Relaxed structures: YNi2SiP

One point defect at a time was put into YNi2SiP: Si vacancy; Si-on-Ni antisite. The perfect cell has 25 atoms. Its lattice was held, and the atoms relaxed.

YNi2SiP (I4mm), relaxed in PBEsol (VASP):
{"group": "I4mm", "cell": {"a": 3.856, "c": 9.434}, "sites": [["Ni", "4b", 0, 0.5, 0.2527], ["P", "2a", 0, 0, 0.3773], ["Si", "2a", 0, 0, 0.625], ["Y", "2a", 0, 0, 0.9989]]}

A neutral Si vacancy in YNi2SiP (I4mm), 25-atom cell, relaxed in r2SCAN (VASP):
{"group": "I4", "cell": {"a": 8.687, "c": 9.46}, "sites": [["Ni", "4b", 0, 0.5, 0.1528], ["Ni", "8c", 0.1004, 0.2013, 0.6499], ["Ni", "8c", 0.1016, 0.204, 0.157], ["P", "2a", 0, 0, 0.7731], ["P", "8c", 0.0993, 0.7017, 0.2755], ["Si", "8c", 0.1006, 0.6988, 0.5247], ["Y", "2a", 0, 0, 0.3986], ["Y", "8c", 0.0978, 0.7065, 0.9006]]}

A neutral Si vacancy in YNi2SiP (I4mm), 25-atom cell, relaxed in PBEsol (VASP):
{"group": "I4", "cell": {"a": 8.622, "c": 9.434}, "sites": [["Ni", "4b", 0, 0.5, 0.1537], ["Ni", "8c", 0.0995, 0.1992, 0.1548], ["Ni", "8c", 0.1, 0.2016, 0.6513], ["P", "2a", 0, 0, 0.7751], ["P", "8c", 0.099, 0.702, 0.2762], ["Si", "8c", 0.1016, 0.6987, 0.5246], ["Y", "2a", 0, 0, 0.3993], ["Y", "8c", 0.0983, 0.7053, 0.8996]]}

A neutral Si-on-Ni antisite in YNi2SiP (I4mm), 25-atom cell, relaxed in r2SCAN (VASP):
25
Lattice="-5.8273 -1.9424 4.7299 1.9424 -5.8273 4.7299 -1.9424 5.8273 4.7299" pbc="T T T"
Y 0 0 0.002
Ni 0.019 -1.925 2.34
Ni -1.981 0.07 2.358
Si 0 0 3.542
Y -1.93 -1.953 4.707
Y -1.94 1.931 4.776
P -3.95 -3.881 5.812
P 0.065 -3.889 5.812
P -3.888 -0.006 5.935
P 0 0 5.885
P -3.882 3.89 5.935
Si -1.942 -3.885 7.144
Ni -3.846 -2.012 7.088
Ni -0.062 -2.004 7.065
Ni -5.846 -0.018 7.07
Ni -1.931 0 7.057
Ni -3.885 1.942 7.071
Si -5.839 1.939 8.217
Si -1.93 1.946 8.217
Si -1.941 -5.92 8.338
Si -1.944 -1.85 8.338
Y -3.898 0.01 9.437
Y -3.888 -3.874 9.506
Ni -3.897 -1.942 11.787
Ni -5.766 0.061 11.795

A neutral Si-on-Ni antisite in YNi2SiP (I4mm), 25-atom cell, relaxed in PBEsol (VASP):
25
Lattice="-5.7841 -1.928 4.7171 1.928 -5.7841 4.7171 -1.928 5.7841 4.7171" pbc="T T T"
Y 0 0 0.006
Ni 0.016 -1.909 2.333
Ni -1.965 0.063 2.347
Si 0 0 3.542
Y -1.916 -1.943 4.702
Y -1.932 1.919 4.76
P -3.928 -3.852 5.79
P 0.072 -3.86 5.79
P -3.859 -0.008 5.923
P 0 0 5.869
P -3.853 3.864 5.923
Ni -0.059 -1.982 7.037
Ni -5.801 -0.019 7.05
Ni -1.915 0 7.031
Ni -3.856 1.928 7.048
Si -1.928 -3.856 7.119
Ni -3.819 -1.991 7.064
Si -5.799 1.924 8.199
Si -1.914 1.932 8.199
Si -1.926 -5.882 8.328
Si -1.93 -1.83 8.328
Y -3.868 0.015 9.419
Y -3.852 -3.847 9.477
Ni -3.869 -1.928 11.748
Ni -5.725 0.054 11.754
